Relaxed structures: PtPd2NiGe4

A uniaxial stress strained PtPd2NiGe4 along [100]. Positive strain is tensile. Indices refer to the conventional cell of the ordered crystal (Pm). The atoms and the rest of the lattice relaxed, so that the only stress is the imposed one.

PtPd2NiGe4 (Pm), relaxed in PBE (VASP):
{"group": "Pm", "cell": {"a": 5.685, "b": 3.635, "c": 6.192, "beta": 90.04}, "sites": [["Ge", "1a", 0.1986, 0, 0.5925], ["Ge", "1a", 0.6765, 0, 0.9041], ["Ge", "1b", 0.3212, 0.5, 0.0745], ["Ge", "1b", 0.8078, 0.5, 0.4242], ["Ni", "1b", 0.4967, 0.5, 0.6933], ["Pd", "1a", 0, 0, 0.1919], ["Pd", "1a", 0.5039, 0, 0.3135], ["Pt", "1b", 0.9952, 0.5, 0.8061]]}

PtPd2NiGe4 (Pm), -0.5% uniaxial strain along [100], relaxed in PBE (VASP):
{"group": "Pm", "cell": {"a": 5.656, "b": 3.644, "c": 6.201, "beta": 90.03}, "sites": [["Ge", "1a", 0.1987, 0, 0.593], ["Ge", "1a", 0.6761, 0, 0.9039], ["Ge", "1b", 0.3213, 0.5, 0.0749], ["Ge", "1b", 0.8081, 0.5, 0.4238], ["Ni", "1b", 0.4967, 0.5, 0.6935], ["Pd", "1a", 0.0001, 0, 0.1917], ["Pd", "1a", 0.5039, 0, 0.3133], ["Pt", "1b", 0.9951, 0.5, 0.8059]]}

PtPd2NiGe4 (Pm), -1% uniaxial strain along [100], relaxed in PBE (VASP):
{"group": "Pm", "cell": {"a": 5.628, "b": 3.653, "c": 6.21, "beta": 90.02}, "sites": [["Ge", "1a", 0.1988, 0, 0.5935], ["Ge", "1a", 0.6758, 0, 0.9037], ["Ge", "1b", 0.3215, 0.5, 0.0753], ["Ge", "1b", 0.8083, 0.5, 0.4235], ["Ni", "1b", 0.4967, 0.5, 0.6937], ["Pd", "1a", 0.0002, 0, 0.1914], ["Pd", "1a", 0.5038, 0, 0.3131], ["Pt", "1b", 0.9949, 0.5, 0.8057]]}

PtPd2NiGe4 (Pm), -1.5% uniaxial strain along [100], relaxed in PBE (VASP):
{"group": "Pm", "cell": {"a": 5.6, "b": 3.662, "c": 6.219, "beta": 90.02}, "sites": [["Ge", "1a", 0.199, 0, 0.5941], ["Ge", "1a", 0.6754, 0, 0.9035], ["Ge", "1b", 0.3215, 0.5, 0.0758], ["Ge", "1b", 0.8086, 0.5, 0.4232], ["Ni", "1b", 0.4966, 0.5, 0.6939], ["Pd", "1a", 0.0003, 0, 0.1912], ["Pd", "1a", 0.5038, 0, 0.3129], ["Pt", "1b", 0.9948, 0.5, 0.8055]]}

PtPd2NiGe4 (Pm), -1.5% uniaxial strain along [100], other dimensions held, relaxed in PBE (VASP):
{"group": "Pm", "cell": {"a": 5.6, "b": 3.635, "c": 6.192, "beta": 90.04}, "sites": [["Ge", "1a", 0.1983, 0, 0.5932], ["Ge", "1a", 0.6745, 0, 0.9039], ["Ge", "1b", 0.3224, 0.5, 0.0752], ["Ge", "1b", 0.8093, 0.5, 0.4237], ["Ni", "1b", 0.4958, 0.5, 0.6929], ["Pd", "1a", 0.0009, 0, 0.1911], ["Pd", "1a", 0.5046, 0, 0.3136], ["Pt", "1b", 0.9942, 0.5, 0.8064]]}
